Mg2InGaAl2O8 (Pm)

This crystal was derived from CdInAlO4 (R3m; itself made from InGaZnO4 by substitution) by replacing 50% of the In by Ga in an ordered pattern, then replacing Cd by Mg.

PBE: plane-wave DFT (VASP), gave the structure
PBE0@PBE: hybrid DFT (GPAW), at the PBE geometry
MACE-MPA-0: machine-learned potential, relaxed for itself

Computing times, on virtual CPUs of a shared server
Method | k-points | One run
PBE (VASP) | 7×4×3 | not given
PBE0@PBE (GPAW) | 4×2×2 | 2.2 min on 4 CPUs
MACE-MPA-0 | n/a | under 1 s on 1 CPU
One run is the wall time to compute the 14-atom cell from scratch, at fixed geometry with those k-points, plus any analysis of its bands, orbitals and charges, which differs between methods.

The crystal is monoclinic (Pm). Its primitive cell in fractional coordinates:
a, b, c = 3.239, 5.615, 8.637 Å; α, β, γ = 102.28°, 90°, 90°
O 0 0.7261 0.1121
O 0.5 0.1861 0.1097
O 0 0.2655 0.8638
O 0.5 0.8054 0.8627
O 0 0.8737 0.6289
O 0.5 0.382 0.6432
O 0 0.1433 0.418
O 0.5 0.6341 0.4113
Al 0 0.2104 0.6401
Al 0.5 0.7136 0.638
Mg 0 0.7872 0.3505
Mg 0.5 0.2798 0.3452
Ga 0 0.996 0.9889
In 0.5 0.497 0.9874

Al has 5 O at 1.86 to 1.91 Å; In has 6 O at 2.20 to 2.23 Å; Ga has 6 O at 2.03 to 2.11 Å.

Band gap (eV): PBE gives 2.63, PBE0@PBE gives 4.94
Formation energy (eV/atom): PBE gives −2.439, MACE-MPA-0 gives −2.578
Volume per atom (Å³): PBE gives 10.96, MACE-MPA-0 gives 10.99
Bulk modulus (GPa): MACE-MPA-0 gives 163
Harmonic-mean electron mass (m_e): PBE gives 0.303

In PBE the gap is indirect; the valence edge is mainly O p.

At 0 K, MACE-MPA-0 finds no imaginary vibration in a supercell of 28 atoms.